Relaxed structures: HgTeO3

In HgTeO3, one Hg atom in 8 (5-fold site) was replaced by Ga or Cd. All runs used one cell of 40 atoms, in which the atoms and the lattice relaxed.

HgTeO3 (P-1), relaxed in HSE06:
{"group": "P-1", "cell": {"a": 6.349, "b": 7.464, "c": 7.725, "alpha": 83.4, "beta": 66.1, "gamma": 87.56}, "sites": [["Hg", "2i", 0.2798, 0.2152, 0.6561], ["Hg", "2i", 0.3063, 0.5635, 0.2646], ["O", "2i", 0.15, 0.8033, 0.2355], ["O", "2i", 0.1714, 0.4998, 0.6418], ["O", "2i", 0.2077, 0.4558, 0.995], ["O", "2i", 0.2312, 0.9681, 0.5167], ["O", "2i", 0.4173, 0.0559, 0.841], ["O", "2i", 0.4792, 0.3309, 0.2962], ["Te", "2i", 0.1853, 0.6427, 0.821], ["Te", "2i", 0.2773, 0.0206, 0.2625]]}

HgTeO3 (P-1), relaxed in PBEsol:
{"group": "P-1", "cell": {"a": 6.155, "b": 7.35, "c": 7.442, "alpha": 93.68, "beta": 113.86, "gamma": 92.1}, "sites": [["Hg", "2i", 0.044, 0.2242, 0.3448], ["Hg", "2i", 0.4344, 0.5609, 0.7326], ["O", "2i", 0.2013, 0.5133, 0.3666], ["O", "2i", 0.2014, 0.5477, 0.9849], ["O", "2i", 0.2294, 0.3168, 0.6968], ["O", "2i", 0.2555, 0.9557, 0.4803], ["O", "2i", 0.2662, 0.9441, 0.8556], ["O", "2i", 0.3548, 0.1993, 0.2141], ["Te", "2i", 0.0023, 0.3423, 0.8265], ["Te", "2i", 0.4774, 0.0243, 0.7424]]}

HgTeO3 (P-1), relaxed in r2SCAN:
{"group": "P-1", "cell": {"a": 6.223, "b": 7.407, "c": 7.59, "alpha": 93.4, "beta": 114.14, "gamma": 92.47}, "sites": [["Hg", "2i", 0.0496, 0.2212, 0.344], ["Hg", "2i", 0.4325, 0.5617, 0.7322], ["O", "2i", 0.2007, 0.51, 0.3619], ["O", "2i", 0.2023, 0.5448, 0.9843], ["O", "2i", 0.221, 0.3228, 0.6953], ["O", "2i", 0.2524, 0.9596, 0.4855], ["O", "2i", 0.2655, 0.9447, 0.8522], ["O", "2i", 0.365, 0.1966, 0.2218], ["Te", "2i", 0.0042, 0.3474, 0.8239], ["Te", "2i", 0.4713, 0.0225, 0.7413]]}

Ga substituting for Hg (5-fold site) in HgTeO3 (P-1), 1 in 8, spin-polarized, relaxed in HSE06:
40
Lattice="-3.1331 0.7362 -7.0351 5.9294 7.8002 -0.2194 6.3207 -7.6169 0.2464" pbc="T T T"
O 4.498 -2.99 -6.784
O 0.631 1.07 -6.015
Te 2.283 5.856 -5.899
Te 2.54 -2.257 -5.616
O 7.177 1.754 -5.343
Hg 5.464 4.141 -5.275
Hg 6.126 -3.953 -5.161
Te -0.856 0.317 -5.185
O 4.488 2.296 -5.19
O 4.418 -5.681 -5.014
O 0.752 -1.965 -4.92
Te 5.592 0.772 -4.921
O 6.926 -1.753 -4.788
O 3.18 4.818 -4.67
Hg 2.12 2.159 -4.616
O 2.924 -3.581 -4.369
Ga 8.661 2.263 -4.33
O 3.215 0.202 -3.728
O 9.093 0.405 -3.621
O -0.323 0.5 -3.412
O 5.89 0.804 -3.094
O 5.949 4.18 -2.7
O 8.428 2.77 -2.459
Hg 0.7 -1.498 -2.446
O 6.247 -3.505 -2.33
Hg 6.825 -1.363 -2.31
O 2.314 2.794 -2.241
Hg 3.338 4.572 -2.101
Te 3.617 0.35 -1.906
Te 9.716 0.462 -1.851
O 4.267 6.399 -1.934
Hg 3.585 -3.194 -1.825
O 4.505 -1.329 -1.708
Te 6.653 3.039 -1.393
O 1.943 -0.237 -1.284
Te 6.867 -4.783 -1.105
O 8.125 -0.139 -1.086
O 7.609 4.309 -0.441
O 4.958 3.752 -0.103
O 5.031 -4.103 0.05

Ga substituting for Hg (5-fold site) in HgTeO3 (P-1), 1 in 8, spin-polarized, relaxed in PBEsol:
40
Lattice="-3.0897 0.6995 -6.7827 5.8517 7.6012 -0.1935 6.2594 -7.4392 0.2059" pbc="T T T"
O 1.714 4.289 -6.846
O 4.424 -2.853 -6.621
O 0.674 1.075 -5.862
Te 2.272 5.738 -5.69
Te 2.523 -2.104 -5.486
O 7.041 1.641 -5.3
Te -0.836 0.265 -5.056
O 4.361 2.189 -5.126
Hg 5.433 3.99 -5.132
O 4.311 -5.552 -5.036
Hg 5.973 -3.834 -4.948
Te 5.446 0.611 -4.782
O 0.699 -1.829 -4.746
O 6.819 -1.62 -4.608
Hg 2.12 2.223 -4.524
O 3.113 4.644 -4.43
Ga 8.508 2.151 -4.267
O 2.902 -3.443 -4.206
O 3.307 0.033 -3.604
O 9.018 0.306 -3.541
O -0.338 0.577 -3.251
O 5.867 0.818 -2.947
O 5.822 3.986 -2.66
O 6.138 -3.497 -2.386
O 8.345 2.621 -2.376
Hg 0.777 -1.529 -2.317
Hg 6.878 -1.404 -2.168
O 2.303 2.632 -2.177
Hg 3.299 4.454 -1.945
Hg 3.548 -3.084 -1.832
Te 3.678 0.372 -1.758
Te 9.7 0.505 -1.761
O 4.32 6.245 -1.692
O 4.582 -1.312 -1.408
Te 6.543 2.841 -1.328
Te 6.751 -4.777 -1.105
O 1.954 -0.222 -1.148
O 8.088 -0.109 -0.949
O 7.439 4.238 -0.414
O 4.914 -4.046 0.025

Ga substituting for Hg (5-fold site) in HgTeO3 (P-1), 1 in 8, spin-polarized, relaxed in r2SCAN:
40
Lattice="-3.0779 0.6833 -6.8979 5.8737 7.6925 -0.1895 6.2891 -7.5345 0.1574" pbc="T T T"
O 1.772 4.352 -6.977
O 4.492 -2.948 -6.779
O 0.687 1.016 -5.959
Te 2.279 5.764 -5.791
Te 2.567 -2.204 -5.592
O 7.118 1.656 -5.368
O 4.432 2.201 -5.162
Hg 5.471 4.027 -5.212
O 4.376 -5.68 -5.102
Hg 6.049 -3.932 -5.085
Te -0.81 0.248 -5.133
Te 5.533 0.653 -4.888
O 0.78 -1.928 -4.842
O 6.891 -1.71 -4.742
Hg 2.125 2.169 -4.575
O 3.161 4.704 -4.548
O 2.977 -3.551 -4.349
Ga 8.593 2.161 -4.336
O 3.227 0.081 -3.637
O 9.042 0.337 -3.583
O -0.279 0.522 -3.356
O 5.91 0.767 -3.064
O 5.858 4.055 -2.688
O 8.35 2.681 -2.463
O 6.164 -3.525 -2.418
Hg 0.77 -1.517 -2.402
Hg 6.866 -1.402 -2.275
O 2.282 2.701 -2.214
Hg 3.312 4.504 -2.018
Hg 3.567 -3.139 -1.892
Te 3.645 0.351 -1.819
Te 9.706 0.471 -1.816
O 4.297 6.321 -1.783
O 4.553 -1.321 -1.537
Te 6.593 2.916 -1.381
Te 6.8 -4.794 -1.164
O 1.956 -0.238 -1.178
O 8.113 -0.131 -1.017
O 7.518 4.253 -0.457
O 4.956 -4.065 0
